Relaxed structures: CuCl

Films of CuCl with (110) faces were cut to different thicknesses. Each has the bulk's composition, and bare surfaces. The in-plane lattice was held at the bulk's, and all atoms relaxed.

CuCl (F-43m), relaxed in PBEsol (GPAW):
{"group": "F-43m", "cell": {"a": 5.311}, "sites": [["Cl", "4d", 0.25, 0.25, 0.75], ["Cu", "4a", 0, 0, 0]]}

The (110) surface of CuCl (F-43m), 5.6 Å film, relaxed in PBEsol (GPAW):
6
Lattice="3.7558 0 0 0 5.3115 0 0 0 16.7446" pbc="T T F"
Cl 2.817 2.559 6.23
Cu 0.939 3.459 7.133
Cl 0.939 0.065 8.372
Cu 2.817 1.926 8.372
Cu 0.939 3.459 9.611
Cl 2.817 2.559 10.514

The (110) surface of CuCl (F-43m), 9.4 Å film, relaxed in PBEsol (GPAW):
10
Lattice="3.7558 0 0 0 5.3115 0 0 0 20.4891" pbc="T T F"
Cl 2.817 2.666 6.283
Cu 0.939 3.328 7.354
Cu 2.817 1.535 8.2
Cl 0.939 0.031 8.402
Cl 2.817 2.581 10.245
Cu 0.939 3.907 10.245
Cl 0.939 0.031 12.087
Cu 2.817 1.535 12.289
Cu 0.939 3.328 13.135
Cl 2.817 2.666 14.206

The (110) surface of CuCl (F-43m), 13.1 Å film, relaxed in PBEsol (GPAW):
14
Lattice="3.7558 0 0 0 5.3115 0 0 0 24.2337" pbc="T T F"
Cl 2.817 2.694 6.247
Cu 0.939 3.416 7.332
Cu 2.817 1.829 8.286
Cl 0.939 0.133 8.377
Cu 0.939 3.759 9.883
Cl 2.817 2.491 10.419
Cu 2.817 0.89 12.117
Cl 0.939 4.961 12.117
Cl 2.817 2.491 13.815
Cu 0.939 3.759 14.351
Cl 0.939 0.133 15.857
Cu 2.817 1.829 15.948
Cu 0.939 3.416 16.902
Cl 2.817 2.694 17.986

The (110) surface of CuCl (F-43m), 16.9 Å film, relaxed in PBEsol (GPAW):
18
Lattice="3.7558 0 0 0 5.3115 0 0 0 27.9783" pbc="T T F"
Cl 2.817 2.574 6.128
Cu 0.939 3.409 7.107
Cl 0.939 0.074 8.24
Cu 2.817 1.897 8.247
Cu 0.939 3.578 9.617
Cl 2.817 2.497 10.386
Cl 0.939 5.158 11.855
Cu 2.817 0.857 12.716
Cl 2.817 2.732 13.989
Cu 0.939 4.567 13.989
Cu 2.817 0.857 15.262
Cl 0.939 5.158 16.123
Cl 2.817 2.497 17.592
Cu 0.939 3.578 18.361
Cl 0.939 0.074 19.738
Cu 2.817 1.897 19.732
Cu 0.939 3.409 20.871
Cl 2.817 2.574 21.85
